Relaxed structures: MnGaGe

A uniaxial stress strained MnGaGe along [100]. Positive strain is tensile. The atoms and the rest of the lattice relaxed, so that the only stress is the imposed one.

MnGaGe (P4/nmm), spin-polarized, relaxed in BEEF-vdW (VASP) (doubtful):
{"group": "P4/nmm", "origin": 2, "cell": {"a": 3.956, "c": 5.929}, "sites": [["Ga", "2c", 0.25, 0.25, 0.7043], ["Ge", "2c", 0.25, 0.25, 0.2797], ["Mn", "2a", 0.25, 0.75, 0]]}

MnGaGe (P4/nmm), spin-polarized, relaxed in AM05 (VASP):
{"group": "P4/nmm", "origin": 2, "cell": {"a": 3.879, "c": 5.739}, "sites": [["Ga", "2c", 0.25, 0.25, 0.7083], ["Ge", "2c", 0.25, 0.25, 0.2759], ["Mn", "2a", 0.25, 0.75, 0]]}

MnGaGe (P4/nmm), spin-polarized, relaxed in r2SCAN-L (VASP) (doubtful):
{"group": "P4/nmm", "origin": 2, "cell": {"a": 3.929, "c": 5.861}, "sites": [["Ga", "2c", 0.25, 0.25, 0.7037], ["Ge", "2c", 0.25, 0.25, 0.2822], ["Mn", "2a", 0.25, 0.75, 0]]}

MnGaGe (P4/nmm), spin-polarized, relaxed in vdW-DF (SIESTA):
{"group": "P4/nmm", "origin": 2, "cell": {"a": 4.073, "c": 6.034}, "sites": [["Ga", "2c", 0.25, 0.25, 0.7036], ["Ge", "2c", 0.25, 0.25, 0.2777], ["Mn", "2a", 0.25, 0.75, 0]]}

MnGaGe (P4/nmm), -0.8% uniaxial strain along [100], spin-polarized, relaxed in r2SCAN (our DFT code):
{"group": "Pmmn", "origin": 2, "cell": {"a": 3.981, "b": 4.019, "c": 5.902}, "sites": [["Ga", "2b", 0.25, 0.75, 0.2975], ["Ge", "2b", 0.25, 0.75, 0.7186], ["Mn", "2a", 0.25, 0.25, 0]]}

MnGaGe (P4/nmm), -0.8% uniaxial strain along [100], spin-polarized, relaxed in PBEsol (our DFT code):
{"group": "Pmmn", "origin": 2, "cell": {"a": 3.848, "b": 3.901, "c": 5.755}, "sites": [["Ga", "2b", 0.25, 0.75, 0.2931], ["Ge", "2b", 0.25, 0.75, 0.7239], ["Mn", "2a", 0.25, 0.25, 0.9996]]}

MnGaGe (P4/nmm), -0.8% uniaxial strain along [100], spin-polarized, relaxed in BEEF-vdW (VASP) (doubtful):
{"group": "Pmmn", "origin": 2, "cell": {"a": 3.925, "b": 3.973, "c": 5.934}, "sites": [["Ga", "2b", 0.25, 0.75, 0.2958], ["Ge", "2b", 0.25, 0.75, 0.7201], ["Mn", "2a", 0.25, 0.25, 0.9998]]}

MnGaGe (P4/nmm), -0.8% uniaxial strain along [100], spin-polarized, relaxed in AM05 (VASP):
{"group": "Pmmn", "origin": 2, "cell": {"a": 3.848, "b": 3.897, "c": 5.746}, "sites": [["Ga", "2b", 0.25, 0.75, 0.2919], ["Ge", "2b", 0.25, 0.75, 0.7238], ["Mn", "2a", 0.25, 0.25, 0.9997]]}

MnGaGe (P4/nmm), -0.8% uniaxial strain along [100], spin-polarized, relaxed in HSE06 (our DFT code):
{"group": "Pmmn", "origin": 2, "cell": {"a": 4.149, "b": 4.179, "c": 5.968}, "sites": [["Ga", "2b", 0.25, 0.75, 0.3032], ["Ge", "2b", 0.25, 0.75, 0.7211], ["Mn", "2a", 0.25, 0.25, 0.9999]]}

MnGaGe (P4/nmm), -1.6% uniaxial strain along [100], spin-polarized, relaxed in r2SCAN (our DFT code):
{"group": "Pmmn", "origin": 2, "cell": {"a": 3.949, "b": 4.026, "c": 5.906}, "sites": [["Ga", "2b", 0.25, 0.75, 0.2976], ["Ge", "2b", 0.25, 0.75, 0.7183], ["Mn", "2a", 0.25, 0.25, 0]]}

MnGaGe (P4/nmm), -1.6% uniaxial strain along [100], spin-polarized, relaxed in PBEsol (our DFT code):
{"group": "Pmmn", "origin": 2, "cell": {"a": 3.817, "b": 3.922, "c": 5.76}, "sites": [["Ga", "2b", 0.25, 0.75, 0.2933], ["Ge", "2b", 0.25, 0.75, 0.7237], ["Mn", "2a", 0.25, 0.25, 0.9993]]}

MnGaGe (P4/nmm), -1.6% uniaxial strain along [100], spin-polarized, relaxed in BEEF-vdW (VASP) (doubtful):
{"group": "Pmmn", "origin": 2, "cell": {"a": 3.893, "b": 3.991, "c": 5.939}, "sites": [["Ga", "2b", 0.25, 0.75, 0.296], ["Ge", "2b", 0.25, 0.75, 0.7199], ["Mn", "2a", 0.25, 0.25, 0.9996]]}

MnGaGe (P4/nmm), -1.6% uniaxial strain along [100], spin-polarized, relaxed in AM05 (VASP):
{"group": "Pmmn", "origin": 2, "cell": {"a": 3.817, "b": 3.915, "c": 5.753}, "sites": [["Ga", "2b", 0.25, 0.75, 0.2922], ["Ge", "2b", 0.25, 0.75, 0.7236], ["Mn", "2a", 0.25, 0.25, 0.9995]]}

MnGaGe (P4/nmm), -1.6% uniaxial strain along [100], spin-polarized, relaxed in HSE06 (our DFT code) (doubtful):
{"group": "Pmmn", "origin": 2, "cell": {"a": 4.116, "b": 4.179, "c": 5.981}, "sites": [["Ga", "2b", 0.25, 0.75, 0.3033], ["Ge", "2b", 0.25, 0.75, 0.7205], ["Mn", "2a", 0.25, 0.25, 0.9998]]}

MnGaGe (P4/nmm), -2.4% uniaxial strain along [100], spin-polarized, relaxed in r2SCAN (our DFT code):
{"group": "Pmmn", "origin": 2, "cell": {"a": 3.917, "b": 4.033, "c": 5.91}, "sites": [["Ga", "2b", 0.25, 0.75, 0.2978], ["Ge", "2b", 0.25, 0.75, 0.718], ["Mn", "2a", 0.25, 0.25, 0]]}

MnGaGe (P4/nmm), -2.4% uniaxial strain along [100], spin-polarized, relaxed in PBEsol (our DFT code):
{"group": "Pmmn", "origin": 2, "cell": {"a": 3.786, "b": 3.942, "c": 5.767}, "sites": [["Ga", "2b", 0.25, 0.75, 0.2936], ["Ge", "2b", 0.25, 0.75, 0.7235], ["Mn", "2a", 0.25, 0.25, 0.999]]}

MnGaGe (P4/nmm), -2.4% uniaxial strain along [100], spin-polarized, relaxed in BEEF-vdW (VASP) (doubtful):
{"group": "Pmmn", "origin": 2, "cell": {"a": 3.862, "b": 4.008, "c": 5.944}, "sites": [["Ga", "2b", 0.25, 0.75, 0.2962], ["Ge", "2b", 0.25, 0.75, 0.7198], ["Mn", "2a", 0.25, 0.25, 0.9994]]}

MnGaGe (P4/nmm), -2.4% uniaxial strain along [100], spin-polarized, relaxed in AM05 (VASP):
{"group": "Pmmn", "origin": 2, "cell": {"a": 3.786, "b": 3.933, "c": 5.762}, "sites": [["Ga", "2b", 0.25, 0.75, 0.2925], ["Ge", "2b", 0.25, 0.75, 0.7233], ["Mn", "2a", 0.25, 0.25, 0.9992]]}

MnGaGe (P4/nmm), -2.4% uniaxial strain along [100], spin-polarized, relaxed in r2SCAN+rVV10 (our DFT code):
{"group": "Pmmn", "origin": 2, "cell": {"a": 3.878, "b": 3.991, "c": 5.888}, "sites": [["Ga", "2b", 0.25, 0.75, 0.2978], ["Ge", "2b", 0.25, 0.75, 0.7171], ["Mn", "2a", 0.25, 0.25, 0.9999]]}

MnGaGe (P4/nmm), -2.4% uniaxial strain along [100], spin-polarized, relaxed in HSE06 (our DFT code) (doubtful):
{"group": "Pmmn", "origin": 2, "cell": {"a": 4.082, "b": 4.182, "c": 5.992}, "sites": [["Ga", "2b", 0.25, 0.75, 0.3035], ["Ge", "2b", 0.25, 0.75, 0.7198], ["Mn", "2a", 0.25, 0.25, 0.9996]]}

MnGaGe (P4/nmm), -2.4% uniaxial strain along [100], spin-polarized, relaxed in vdW-DF (SIESTA):
{"group": "Pmmn", "origin": 2, "cell": {"a": 3.975, "b": 4.127, "c": 6.051}, "sites": [["Ga", "2b", 0.25, 0.75, 0.2972], ["Ge", "2b", 0.25, 0.75, 0.7218], ["Mn", "2a", 0.25, 0.25, 0.9995]]}

MnGaGe (P4/nmm), -2.4% uniaxial strain along [100], other dimensions held, spin-polarized, relaxed in r2SCAN (our DFT code):
{"group": "Pmmn", "origin": 2, "cell": {"a": 3.917, "b": 4.013, "c": 5.898}, "sites": [["Ga", "2b", 0.25, 0.75, 0.2977], ["Ge", "2b", 0.25, 0.75, 0.7178], ["Mn", "2a", 0.25, 0.25, 0.9999]]}

MnGaGe (P4/nmm), -2.4% uniaxial strain along [100], other dimensions held, spin-polarized, relaxed in PBEsol (our DFT code):
{"group": "Pmmn", "origin": 2, "cell": {"a": 3.786, "b": 3.879, "c": 5.751}, "sites": [["Ga", "2b", 0.25, 0.75, 0.294], ["Ge", "2b", 0.25, 0.75, 0.7227], ["Mn", "2a", 0.25, 0.25, 0.9994]]}

MnGaGe (P4/nmm), -2.4% uniaxial strain along [100], other dimensions held, spin-polarized, relaxed in BEEF-vdW (VASP) (doubtful):
{"group": "Pmmn", "origin": 2, "cell": {"a": 3.862, "b": 3.957, "c": 5.929}, "sites": [["Ga", "2b", 0.25, 0.75, 0.2964], ["Ge", "2b", 0.25, 0.75, 0.7194], ["Mn", "2a", 0.25, 0.25, 0.9996]]}

MnGaGe (P4/nmm), -2.4% uniaxial strain along [100], other dimensions held, spin-polarized, relaxed in AM05 (VASP):
{"group": "Pmmn", "origin": 2, "cell": {"a": 3.786, "b": 3.879, "c": 5.739}, "sites": [["Ga", "2b", 0.25, 0.75, 0.2928], ["Ge", "2b", 0.25, 0.75, 0.7227], ["Mn", "2a", 0.25, 0.25, 0.9995]]}

MnGaGe (P4/nmm), -2.4% uniaxial strain along [100], other dimensions held, spin-polarized, relaxed in HSE06 (our DFT code) (doubtful):
{"group": "Pmmn", "origin": 2, "cell": {"a": 4.082, "b": 4.182, "c": 5.955}, "sites": [["Ga", "2b", 0.25, 0.75, 0.303], ["Ge", "2b", 0.25, 0.75, 0.72], ["Mn", "2a", 0.25, 0.25, 0.9998]]}
